Relaxed structures: CdS

Biaxial strain was applied to CdS in the (110) plane. Positive strain is tensile. The atoms and the rest of the lattice relaxed, so that the only stress is the imposed one.

CdS (F-43m), relaxed in r2SCAN-L (VASP):
{"group": "F-43m", "cell": {"a": 5.894}, "sites": [["Cd", "4a", 0, 0, 0], ["S", "4d", 0.25, 0.25, 0.75]]}

CdS (F-43m), -1% biaxial strain in the (110) plane, relaxed in r2SCAN (VASP):
{"group": "Imm2", "cell": {"a": 4.119, "b": 4.204, "c": 5.825}, "sites": [["Cd", "2a", 0, 0, 0.0024], ["S", "2b", 0, 0.5, 0.2476]]}

CdS (F-43m), -1% biaxial strain in the (110) plane, relaxed in r2SCAN-L (VASP):
{"group": "Imm2", "cell": {"a": 4.126, "b": 4.214, "c": 5.835}, "sites": [["Cd", "2a", 0, 0, 0.0025], ["S", "2b", 0, 0.5, 0.2475]]}

CdS (F-43m), -0.5% biaxial strain in the (110) plane, relaxed in r2SCAN (VASP):
{"group": "Imm2", "cell": {"a": 4.14, "b": 4.182, "c": 5.854}, "sites": [["Cd", "2a", 0, 0, 0.9988], ["S", "2b", 0, 0.5, 0.7512]]}

CdS (F-43m), -0.5% biaxial strain in the (110) plane, relaxed in WC (GPAW):
{"group": "Imm2", "cell": {"a": 4.094, "b": 4.136, "c": 5.79}, "sites": [["Cd", "2a", 0, 0, 0.9988], ["S", "2b", 0, 0.5, 0.7512]]}

CdS (F-43m), -0.5% biaxial strain in the (110) plane, relaxed in r2SCAN-L (VASP):
{"group": "Imm2", "cell": {"a": 4.147, "b": 4.191, "c": 5.864}, "sites": [["Cd", "2a", 0, 0, 0.9988], ["S", "2b", 0, 0.5, 0.7512]]}

CdS (F-43m), +0.5% biaxial strain in the (110) plane, relaxed in r2SCAN (VASP):
{"group": "Imm2", "cell": {"a": 4.139, "b": 4.181, "c": 5.913}, "sites": [["Cd", "2a", 0, 0, 0.9989], ["S", "2b", 0, 0.5, 0.7511]]}

CdS (F-43m), +0.5% biaxial strain in the (110) plane, relaxed in PBEsol (VASP):
{"group": "Imm2", "cell": {"a": 4.103, "b": 4.145, "c": 5.862}, "sites": [["Cd", "2a", 0, 0, 0.0011], ["S", "2b", 0, 0.5, 0.2489]]}

CdS (F-43m), +0.5% biaxial strain in the (110) plane, relaxed in WC (GPAW):
{"group": "Imm2", "cell": {"a": 4.093, "b": 4.135, "c": 5.848}, "sites": [["Cd", "2a", 0, 0, 0.0011], ["S", "2b", 0, 0.5, 0.2489]]}

CdS (F-43m), +0.5% biaxial strain in the (110) plane, relaxed in r2SCAN-L (VASP):
{"group": "Imm2", "cell": {"a": 4.145, "b": 4.188, "c": 5.923}, "sites": [["Cd", "2a", 0, 0, 0.0011], ["S", "2b", 0, 0.5, 0.2489]]}

CdS (F-43m), +1% biaxial strain in the (110) plane, relaxed in r2SCAN (VASP):
{"group": "Imm2", "cell": {"a": 4.118, "b": 4.202, "c": 5.942}, "sites": [["Cd", "2a", 0, 0, 0.9978], ["S", "2b", 0, 0.5, 0.7522]]}

CdS (F-43m), +1% biaxial strain in the (110) plane, relaxed in PBEsol (VASP):
{"group": "Imm2", "cell": {"a": 4.083, "b": 4.166, "c": 5.891}, "sites": [["Cd", "2a", 0, 0, 0.9978], ["S", "2b", 0, 0.5, 0.7522]]}

CdS (F-43m), +1% biaxial strain in the (110) plane, relaxed in WC (GPAW):
{"group": "Imm2", "cell": {"a": 4.073, "b": 4.156, "c": 5.877}, "sites": [["Cd", "2a", 0, 0, 0.9978], ["S", "2b", 0, 0.5, 0.7522]]}

CdS (F-43m), +1% biaxial strain in the (110) plane, relaxed in r2SCAN-L (VASP):
{"group": "Imm2", "cell": {"a": 4.124, "b": 4.209, "c": 5.953}, "sites": [["Cd", "2a", 0, 0, 0.9978], ["S", "2b", 0, 0.5, 0.7522]]}

CdS (F-43m), +1% biaxial strain in the (110) plane, other dimensions held, relaxed in r2SCAN (VASP):
{"group": "Imm2", "cell": {"a": 4.16, "b": 4.202, "c": 5.942}, "sites": [["Cd", "2a", 0, 0, 0.9989], ["S", "2b", 0, 0.5, 0.7511]]}

CdS (F-43m), +1% biaxial strain in the (110) plane, other dimensions held, relaxed in PBEsol (VASP):
{"group": "Imm2", "cell": {"a": 4.124, "b": 4.166, "c": 5.891}, "sites": [["Cd", "2a", 0, 0, 0.999], ["S", "2b", 0, 0.5, 0.751]]}

CdS (F-43m), +1% biaxial strain in the (110) plane, other dimensions held, relaxed in WC (GPAW):
{"group": "Imm2", "cell": {"a": 4.115, "b": 4.156, "c": 5.877}, "sites": [["Cd", "2a", 0, 0, 0.9989], ["S", "2b", 0, 0.5, 0.7511]]}

CdS (F-43m), +1% biaxial strain in the (110) plane, other dimensions held, relaxed in r2SCAN-L (VASP):
{"group": "Imm2", "cell": {"a": 4.167, "b": 4.209, "c": 5.953}, "sites": [["Cd", "2a", 0, 0, 0.9989], ["S", "2b", 0, 0.5, 0.7511]]}
